Relaxed structures from a DFT study of Ga on Al's site in MgAl2O4 (Fd-3m)

They can include metastable forms and reference structures, such as a clean host or a free molecule. Learned potentials proposed many of the starting structures, and made any amorphous part.

A periodic cell (Al23GaMg12O48, charge -1, net moment 1 μB), relaxed in DD-RSH-CAM:
84
Lattice="-8.0847 -4.0424 4.0424 -4.0424 4.0424 8.0847 -4.0424 8.0847 -4.0424" pbc="T T T"
Al -4.01 6.107 -1.987
O -5.948 6.184 -1.915
O -9.952 3.962 -0.139
O -4.178 6.217 -0.076
O -5.982 7.972 -0.114
Al -2.025 2.027 -0.004
Al -8.061 4.047 -0.034
Al -6.069 6.069 -0.005
O -3.935 1.907 0.113
O -6.157 4.165 0.102
O -7.961 5.921 0.064
Mg -7.098 1.017 1.005
Mg -11.152 4.996 0.976
Mg -7.093 9.096 1.01
O -3.939 0.116 1.905
O -2.147 1.912 1.907
O -7.957 4.132 1.857
O -6.191 5.953 1.905
O -8.286 7.893 1.929
Al -2.029 0.002 2.024
O -10.172 1.971 1.956
Al -4.049 2.026 2.016
Al -6.068 4.05 2.006
Al -8.128 6.028 1.973
Al -10.078 0.05 2.05
O -5.951 2.14 2.125
O -4.158 3.936 2.127
O -10.05 6.124 2.078
O -8.175 -0.115 2.163
O -12.267 3.962 2.176
Mg -5.06 -1.007 3.043
Mg -5.062 7.082 3.039
Mg -9.07 3.098 3.057
O -8.286 5.973 3.842
O -10.198 7.893 3.842
O -8.21 -1.927 3.918
O -4.161 2.145 3.918
O -5.948 3.933 3.921
O -9.965 -0.115 3.953
Al -8.091 0.004 4.037
Al -6.07 2.026 4.036
Al -4.045 4.047 4.034
Al -10.154 6.028 4
Ga -8.09 8.089 4.037
O -6.217 0.126 4.121
Al -12.162 4.048 4.067
O -7.969 1.935 4.158
O -10.271 4.131 4.171
O -12.064 5.921 4.167
O -5.979 8.286 4.232
O -7.897 10.209 4.231
Mg -11.123 1.017 5.03
Mg -7.087 5.055 5.041
Mg -11.118 9.096 5.035
O -8.006 0.126 5.91
O -6.184 1.906 5.944
O -3.933 4.162 5.937
O -10.223 5.953 5.937
Al -6.104 -0.04 6.024
O -12.025 4.165 5.97
Al -8.092 2.026 6.058
Al -10.121 4.05 6.06
Al -12.133 6.069 6.059
O -12.241 7.972 6.146
O -7.896 8.286 6.148
O -10.002 2.14 6.177
O -8.206 3.933 6.179
O -14.043 6.184 6.18
O -5.955 6.189 6.172
Mg -9.084 -1.007 7.068
Mg -5.053 3.04 7.075
Mg -9.089 7.082 7.066
O -12.204 6.217 7.95
O -8.209 2.145 7.967
O -10 3.936 7.97
Al -10.112 2.026 8.079
Al -8.094 4.047 8.083
Al -14.115 6.108 8.117
O -10.223 0.116 8.189
O -12.015 1.907 8.193
O -6.191 4.162 8.194
O -10.221 1.911 9.981
Al -10.103 0.002 10.1
Al -12.132 2.027 10.103

A periodic cell (Al23GaMg12O48, charge -2), relaxed in DD-RSH-CAM:
84
Lattice="-8.0847 -4.0424 4.0424 -4.0424 4.0424 8.0847 -4.0424 8.0847 -4.0424" pbc="T T T"
Al -3.978 6.135 -1.959
O -5.954 6.19 -1.934
O -3.761 4.36 -1.741
O -9.966 3.961 -0.165
Al -8.031 4.046 -0.098
O -6.027 7.982 -0.129
Al -2.009 2.036 -0.007
O -6.119 4.18 0.037
O -7.972 5.92 0.036
Al -6.084 6.066 -0.023
O -4.237 6.256 -0.041
O -3.925 1.914 0.101
Mg -7.138 1.043 0.991
Mg -11.162 4.981 0.965
Mg -7.123 9.087 1.026
O -7.907 4.058 1.711
O -3.948 0.124 1.89
O -2.151 1.914 1.9
O -6.213 5.938 1.897
Al -2.044 -0.001 2.011
Al -4.05 2.033 2.005
O -10.129 2.09 1.998
Al -6.062 4.043 1.964
Al -8.155 5.967 1.955
O -10.104 6.14 2.023
O -8.274 7.855 1.96
Al -10.115 8.042 2.013
Al -10.021 0.128 2.106
O -5.938 2.139 2.113
O -4.154 3.941 2.11
O -8.129 -0.099 2.216
O -12.292 3.962 2.161
Mg -5.073 -0.994 3.033
Mg -9.005 3.305 3.123
Mg -5.12 7.091 3.083
O -8.479 5.387 3.648
O -8.195 -1.931 3.932
O -4.162 2.153 3.917
O -5.945 3.947 3.912
O -10.171 7.855 3.853
O -9.911 -0.099 3.999
Al -6.069 2.05 4.043
Al -4.062 4.06 4.029
Al -10.173 5.968 3.973
Al -8.059 0.021 4.068
O -6.195 0.149 4.139
Al -12.226 4.046 4.096
O -7.953 1.974 4.174
O -10.416 4.058 4.22
O -12.093 5.92 4.156
Ga -7.954 7.902 4.175
O -7.89 10.073 4.238
Mg -11.137 1.043 4.988
Mg -7.136 5.154 4.992
Mg -11.103 9.087 5.005
O -7.989 0.149 5.932
O -3.936 4.159 5.945
O -10.231 5.938 5.916
O -6.16 1.91 5.967
O -12.091 4.18 6.009
Al -12.151 6.065 6.043
Al -8.084 2.049 6.058
Al -10.164 4.043 6.065
O -12.257 7.982 6.102
O -10.015 2.139 6.189
O -8.216 3.947 6.182
O -14.062 6.19 6.174
O -5.926 6.205 6.201
Mg -9.044 7.092 7.006
Mg -9.094 -0.994 7.055
Mg -5.025 3.015 7.103
O -12.17 6.255 7.891
O -8.211 2.153 7.965
O -10.018 3.941 7.974
Al -10.123 2.033 8.077
Al -8.099 4.06 8.065
O -10.238 0.124 8.179
O -12.027 1.914 8.203
O -6.183 4.159 8.192
Al -14.087 6.134 8.15
O -13.874 4.358 8.365
O -10.227 1.914 9.977
Al -10.117 -0.001 10.084
Al -12.135 2.036 10.118

A periodic cell (Al23GaMg12O48, charge +1, net moment 1 μB), relaxed in DD-RSH-CAM:
84
Lattice="-8.0847 -4.0424 4.0424 -4.0424 4.0424 8.0847 -4.0424 8.0847 -4.0424" pbc="T T T"
Al -4.031 6.071 -2.009
O -5.937 6.184 -1.9
O -9.979 3.933 -0.107
O -4.157 6.171 -0.106
O -5.951 7.974 -0.108
Al -2.019 2.016 0
Al -8.071 4.045 0.003
Al -6.058 6.071 0.011
O -3.926 1.911 0.111
O -6.173 4.173 0.12
O -7.972 5.958 0.112
Mg -7.061 1.008 1.012
Mg -11.129 5.042 1.001
Mg -7.069 9.113 1.002
O -3.924 0.11 1.902
O -10.207 1.908 1.912
O -2.136 1.907 1.906
O -7.971 4.165 1.912
O -6.199 5.97 1.924
Al -2.018 0.011 2.019
Al -4.042 2.024 2.017
Al -6.056 4.046 2.026
Al -8.103 6.043 1.998
O -8.175 -0.115 2.148
Al -10.053 0.01 2.056
O -5.947 2.144 2.131
O -12.237 3.925 2.143
O -4.156 3.935 2.139
O -10 6.174 2.13
O -8.25 7.981 2.139
Mg -5.055 -1.006 3.017
Mg -9.075 3.015 3.033
Mg -4.986 7.049 3.007
O -8.197 -1.909 3.926
O -9.979 -0.113 3.934
O -4.16 2.135 3.926
O -5.951 3.936 3.931
O -8.249 6.181 3.936
O -10.296 7.944 3.9
Al -8.084 -0.004 4.032
Al -6.063 2.037 4.028
Al -12.136 4.021 4.045
Al -4.036 4.04 4.045
Al -10.123 5.955 4.03
Ga -7.865 8.069 4.027
O -6.176 0.113 4.131
O -10.219 4.124 4.15
O -11.999 5.949 4.147
O -7.962 1.9 4.163
O -6.023 8.216 4.172
O -7.951 10.002 4.159
Mg -11.109 1.003 5.055
Mg -7.066 5.049 5.068
Mg -11.228 9.213 5.164
O -7.957 0.1 5.948
O -6.171 1.887 5.944
O -11.998 4.164 5.937
O -10.206 5.943 5.926
Al -6.082 -0.009 5.959
O -3.925 4.151 5.952
O -7.952 8.198 5.96
Al -8.082 2.021 6.064
Al -10.099 4.027 6.074
Al -12.114 6.067 6.064
O -9.987 2.127 6.179
O -8.197 3.925 6.171
O -14.022 6.169 6.192
O -5.941 6.191 6.173
O -12.246 7.97 6.189
Mg -9.103 -1.016 7.069
Mg -5.054 3.032 7.066
Mg -9.1 7.07 7.081
O -8.206 2.148 7.965
O -9.991 3.928 7.968
O -12.208 6.195 7.973
Al -10.106 2.015 8.084
Al -8.084 4.054 8.08
Al -14.091 6.1 8.1
O -10.213 0.103 8.202
O -11.999 1.898 8.203
O -6.174 4.154 8.195
O -10.207 1.899 9.991
Al -10.111 -0.005 10.106
Al -12.115 2.014 10.106
